IrAgRuAl9 (P4mm)

This crystal was built from IrAgCuAl9 (P4mm; itself made from CuAl3 by substitution) by replacing Cu by Ru.

We optimised the atoms and lattice with plane-wave PBEsol in VASP, keeping the symmetry. For comparison we relaxed it with the machine-learned potential MACE-MPA-0 and LDA (GPAW).

Computing times, on virtual CPUs of a shared server
Method | k-points | One run
PBEsol (VASP) | 9×9×3 | not given
LDA (GPAW) | 9×9×3 | 2.4 min on 2 CPUs
r2SCAN (GPAW) | 9×9×3 | 96 s on 8 CPUs
MACE-MPA-0 | n/a | under 1 s on 1 CPU
One run is the wall time to compute the 12-atom cell from scratch, at fixed geometry with those k-points, plus any analysis of its bands, orbitals and charges, which differs between methods.

A machine-learned potential finds that this structure, once disturbed, distorts and gains at least 7 meV per atom. The density of states is a broadened average over interpolated bands, and can be 20% or more from the value at the Fermi level itself.

Property | Method and value
Formation energy (eV/atom) | PBEsol gives −0.250, MACE-MPA-0 gives −0.261, LDA gives −0.246
Volume per atom (Å³) | PBEsol gives 14.86, MACE-MPA-0 gives 14.92, LDA gives 14.52
Bulk modulus (GPa) | MACE-MPA-0 gives 128
Density of states within 0.4 eV of E_F (states/eV per atom) | PBEsol gives 0.40, LDA gives 0.40

It has no band gap in PBEsol.

At 0 K, MACE-MPA-0 finds no imaginary vibration in a supercell of 48 atoms.

The crystal is tetragonal (P4mm). Its primitive cell in POSCAR format:
IrAgRuAl9
1.0
-3.8917 0 0
0 -3.8917 0
0 0 11.7761
Al Ru Ag Ir
9 1 1 1
Direct
0 0.5 0.1804
0.5 0 0.1804
0.5 0.5 0.0004
0 0.5 0.4987
0.5 0 0.4987
0.5 0.5 0.34
0 0.5 0.8208
0.5 0 0.8208
0.5 0.5 0.6599
0 0 0.3372
0 0 0.0001
0 0 0.6627